Computed properties of TlBiCl6 (P312)

This crystal was derived from InSbCl6 (P1) by replacing Sb by Bi, then replacing In by Tl.

Structure relaxed by HSE06+D3 in the program VASP. Relaxed separately: r2SCAN+D3(BJ) (our DFT code) and the machine-learned potential SevenNet-0+D3(BJ).

Computing times, on virtual CPUs of a shared AMD EPYC server
Method | k-points | One run
HSE06+D3 (VASP) | 2×2×2 | not given
r2SCAN+D3(BJ) (our DFT code) | 4×4×4 | 32 s on 1 CPU
mBJ (VASP) | 4×4×4 | not given
mTASK (VASP) | 4×4×4 | not given
MN12-SX (VASP) | 2×3×3 | not given
HSE06+BSE (VASP) | 5×5×5 | not given
SevenNet-0+D3(BJ) | n/a | under 1 s on 1 CPU
One run is the wall time to compute the 8-atom cell from scratch, at fixed geometry with those k-points, plus any analysis of its bands, orbitals and charges, which differs between methods. Semilocal runs correct the energies, forces and stresses of HSE06+D3 (VASP) for a coarse k-mesh, and a single run's time leaves them out. The time of a method with +BSE in its name includes its semilocal bands and screening, but not the run whose gap it borrows.

Spin-orbit coupling is left out of the properties listed below, though the crystal holds Bi and Tl. HSE06+D3 (VASP): In tests on layered crystals, this functional mostly had a layer's own lattice within 1%, but put the layers 2 to 3% too far apart. The HSE06+D3 k-mesh is coarse, which can put its gap about 0.1 eV off.

The crystal is trigonal (P312). Its primitive cell in JSON:
{"lattice_angstrom": [[6.1867, -0.4211, 0.0228], [0.4626, 6.7985, 0.0288], [0.208, 3.3758, 5.9157]], "species": ["Cl", "Cl", "Cl", "Cl", "Cl", "Cl", "Tl", "Bi"], "fractional": [[0.2373, 0.3059, 0.0169], [0.2373, 0.6796, 0.3103], [0.2373, 0.0124, 0.6841], [0.7573, 0.3059, 0.6841], [0.7573, 0.0124, 0.3103], [0.7573, 0.6796, 0.0169], [0.9973, 0.9993, 0.0037], [0.9973, 0.3326, 0.3371]]}

Property | HSE06+D3 | r2SCAN+D3(BJ) | SevenNet-0+D3(BJ)
Band gap (eV) | 3.02 | 2.15 | n/a
Formation energy (eV/atom) | n/a | −1.053 | −1.001
Volume per atom (Å³) | 31.17 | 29.99 | 30.27
Bulk modulus (GPa) | n/a | n/a | 12
Harmonic-mean electron mass (m_e) | n/a | 0.895 | n/a

In HSE06+D3 the gap is indirect; the valence edge is mainly Cl p; the conduction edge is mainly Tl s and Cl p. Local-orbital vdW-DF in the program SIESTA disagrees on the band gap, giving 1.39 eV. Excitons were added by the Bethe-Salpeter equation (HSE06+BSE, in VASP), on r2SCAN bands moved rigidly to the gap of HSE06+D3. In tests, such excitons' binding energies lay 10 to 90% above those of published calculations. The ions are held still. In a polar crystal their screening weakens the real binding, at times severalfold if it is well under 1 eV. HSE06's gap is often 1 to 3 eV too narrow in a wide-gap crystal, and about 1 eV in a thin film, which puts the excitons too low by as much, and an index up to 15% too high. In HSE06+BSE, the lowest direct exciton's binding energy is 1.19 eV and the lowest bright exciton's energy is 2.75 eV. The binding energy counts from the smallest direct gap, and that exciton is dark or weak.

At 0 K, HSE06+D3 finds no imaginary vibration at the zone centre.